Er4Mn3Ga8Ge8 (P4/mmm)

The starting structure is that of Ho4Co3Ga16 (P4/mmm), with Ho replaced by Er, Co replaced by Mn, and the Ga on one of its sites replaced by Ge.

Method
VASP relaxed the atoms and the lattice in PBE, with PBE PAW potentials (Mn_pv, Ga_d, Ge_d, Er_3), a 520 eV cutoff, Gaussian smearing of 0.1 eV and 5×5×3 k-points along the computed cell's own vectors. The spins are collinear and spin–orbit coupling is left out, so no moment has an orbital part. An atom's moment is the part within a sphere round it, so the atoms' moments needn't add up to the cell's. In a test, such moments on V to Ni lay typically 0.2 to 0.4 μB from measured ordered moments.

Computing times, on virtual CPUs of a shared server
Method | k-points | Work | Runs | Total CPU time
PBE (VASP) | 5×5×3 | 1 cell of 23 atoms, relaxed | 3 | 3 h
A total includes any relaxation, mostly from another method's geometry, and further runs for band edges, spin states, other properties or references, whose cells and meshes can differ.

The 4f electrons of Er are frozen in the core, as in Er³⁺, so no computed moment includes theirs. By Hund's rules the free ion has 9 μB, from spin and orbit together, and a crystal's field can lower that. The PBE formation energy is against the pure elements, each relaxed by the same method, and has no fitted corrections. In a test on known compounds, such values lay typically 0.05 eV per atom from measured enthalpies, and over 0.18 in one case of ten. It doesn't show whether the crystal is stable against other compounds.

Results
Property | Method and value
Net spin moment of the 23-atom cell, without the 4f electrons of Er | PBE gives 0.67 μB
Formation energy | PBE gives −0.352 eV/atom
Volume | PBE gives 17.79 Å³ per atom

In PBE the state given has antiparallel spins that don't cancel, and no gap or one of under 0.1 eV. Its spins started with sizes of 4 μB on Mn. The crystal was relaxed from a start with parallel spins. No other order was tried, so the true one is left open. The relaxation kept the symmetry of the atoms and their starting spins. Any distortions of under 0.02 Å were then averaged out.

Structure
The crystal is tetragonal, P4/mmm (No. 123), with a = 6.096 Å, c = 11.010 Å. These and the sites are of the conventional cell, and the computed one has 23 atoms.

Element | Site | Position | Spin moment in PBE, without the 4f electrons of Er (μB)
Mn | 2e | 0, 1/2, 1/2 | −0.25
Mn | 1c | 1/2, 1/2, 0 | 1.66
Ga | 2h | 1/2, 1/2, 0.2188 | −0.03
Ga | 2g | 0, 0, 0.1897 | 0.00
Ga | 4j | 0.2181, 0.2181, 0 | −0.02
Ge | 8r | 0.2493, 0.2493, 0.3825 | 0.00
Er | 4i | 0, 1/2, 0.1990 | −0.04